PbZn3Se2Te2 (Cm)

PbZn3Se2Te2 was derived from PbCd3Se2Te2 (Cm; itself made from CdSe by substitution) by replacing Cd by Zn.

Method
VASP relaxed the cell in PBEsol, with PBE PAW potentials (Zn, Se, Te, Pb_d), a 450 eV cutoff, Gaussian smearing of 0.02 eV. That geometry also served for the hybrid HSE06@PBE (GPAW) and GLLB-SC (GPAW). A copy was also relaxed with the machine-learned potential MACE-MPA-0.

Computing times, on virtual CPUs of a shared server
Method | k-points | One run
PBEsol (VASP) | 6×4×6 | not given
GLLB-SC (GPAW) | 6×4×6 | 5.9 min on 2 CPUs
HSE06@PBE (GPAW) | 4×2×4 | 12 min on 2 CPUs
MACE-MPA-0 | n/a | under 1 s on 1 CPU
One run is the wall time to compute the 8-atom cell from scratch, at fixed geometry with those k-points, plus any analysis of its bands, orbitals and charges, which differs between methods.

The HSE06@PBE k-mesh misses a band edge, which was reached by a step of 0.33 eV along the PBEsol bands. Spin-orbit coupling is left out of the properties listed below, though the crystal holds Pb and Te. In PBEsol, the conduction edge lies off the points of symmetry and was only roughly located, which at times puts the electron mass 10% or more off. In PBEsol, the valence edge lies off the points of symmetry and was only roughly located, which at times puts the hole mass 10% or more off.

Properties
Property | Method and value
Band gap (eV) | PBEsol gives 0.76, HSE06@PBE gives 1.46, GLLB-SC gives 1.42
Formation energy (eV/atom) | PBEsol gives −0.388, MACE-MPA-0 gives −0.465
Volume per atom (Å³) | PBEsol gives 27.65, MACE-MPA-0 gives 29.90
Harmonic-mean electron mass (m_e) | PBEsol gives 0.181, GLLB-SC gives 0.212
Harmonic-mean hole mass (m_e) | PBEsol gives 0.57, GLLB-SC gives 0.57

In PBEsol the gap is indirect; the valence edge is mainly Se p and Te p.

Stability
At 0 K, MACE-MPA-0 finds a vibration that is very soft or unstable.

Structure
The crystal is monoclinic (Cm). Its primitive cell in extended XYZ format, in Å:
8
Lattice="0 4.1732 0 -2.8767 0 6.6342 7.7185 -2.0866 0.6272" pbc="T T T"
Se 5.928 2.087 1.898
Se 0.542 0 6.419
Zn 3.655 2.087 1.032
Zn 1.987 0 4.422
Zn 7.171 0 1.555
Te 1.594 2.087 2.767
Te 4.419 0 5.523
Pb -1.328 0 4.098